Crystal record: Hg3Cd4SeTe6 (Cm)

Hg3Cd4SeTe6 was derived from Mg3Cd4SeTe6 (Cm; itself made from CdTe by substitution) by replacing Mg by Hg.

We optimised the atoms and lattice with plane-wave PBEsol in VASP, keeping the symmetry. We then ran LAK (VASP) on the result. For comparison we relaxed it with the machine-learned potential PET-MAD-S 1.6.

Computing times, on virtual CPUs of a shared server
Method | k-points | One run
PBEsol (VASP) | 6×6×2 | 3.6 min on 8 CPUs
LAK (VASP) | 6×6×2 | 18 min on 12 CPUs
PET-MAD-S 1.6 | n/a | under 1 s on 1 CPU
One run is the wall time to compute the 14-atom cell from scratch, at fixed geometry with those k-points, plus any analysis of its bands, orbitals and charges, which differs between methods.

Spin-orbit coupling is left out of the properties listed below, though the crystal holds Hg and Te.

Monoclinic, Cm (No. 8), with a = 15.119 Å, b = 4.564 Å, c = 13.654 Å, β = 95.7°
Hg 2a (0.8589, 0, 0.4229), 2a (0.4288, 0, 0.7149), 2a (0.7141, 0, 0.8669)
Se 2a (0.8197, 0, 0.0377)
Cd 2a (0.9889, 0, 0.0029), 2a (0.2876, 0, 0.1314), 2a (0.5761, 0, 0.2847), 2a (0.1451, 0, 0.5753)
Te 2a (0.5323, 0, 0.8976), 2a (0.1092, 0, 0.1745), 2a (0.3945, 0, 0.3130), 2a (0.6806, 0, 0.4660), 2a (0.9641, 0, 0.6051), 2a (0.2501, 0, 0.7570)

At 0 K, PET-MAD-S 1.6 finds no imaginary vibration in a supercell of 56 atoms.

Property | Method and value
Band gap (eV) | PBEsol gives 0.00, LAK gives 0.47
Formation energy (eV/atom) | PBEsol gives −0.292, PET-MAD-S 1.6 gives −0.440
Volume per atom (Å³) | PBEsol gives 33.49, PET-MAD-S 1.6 gives 34.40
Bulk modulus (GPa) | PET-MAD-S 1.6 gives 39
Harmonic-mean electron mass (m_e) | LAK gives 0.047
Harmonic-mean hole mass (m_e) | LAK gives 0.12

It has no band gap in PBEsol.